Relaxed structures: InCuO

In InCuO, every In atom was replaced by Ag or Tl. Each began in the structure of InCuO, and the atoms and the lattice relaxed within its symmetry.

AgCuO (P4322), relaxed in r2SCAN (VASP):
{"group": "P4_322", "cell": {"a": 4.428, "c": 9.423}, "sites": [["Ag", "4c", 0.282, 0.282, 0.125], ["Cu", "4c", 0.2111, 0.2111, 0.625], ["O", "4a", 0, 0.4401, 0.5]]}

TlCuO (P4322), relaxed in PBEsol (VASP):
{"group": "P4_322", "cell": {"a": 5.276, "c": 8.637}, "sites": [["Cu", "4c", 0.1726, 0.1726, 0.625], ["O", "4a", 0, 0.381, 0.5], ["Tl", "4c", 0.2468, 0.2468, 0.125]]}

AgCuO (P4322), held on the lattice of InCuO, relaxed in r2SCAN (VASP):
{"group": "P4_322", "cell": {"a": 4.794, "c": 9.459}, "sites": [["Ag", "4c", 0.2886, 0.2886, 0.125], ["Cu", "4c", 0.2033, 0.2033, 0.625], ["O", "4a", 0, 0.426, 0.5]]}

AgCuO (P4322), held on the lattice of InCuO, relaxed in PBEsol (VASP):
{"group": "P4_322", "cell": {"a": 4.815, "c": 9.201}, "sites": [["Ag", "4c", 0.2887, 0.2887, 0.125], ["Cu", "4c", 0.2044, 0.2044, 0.625], ["O", "4a", 0, 0.4305, 0.5]]}
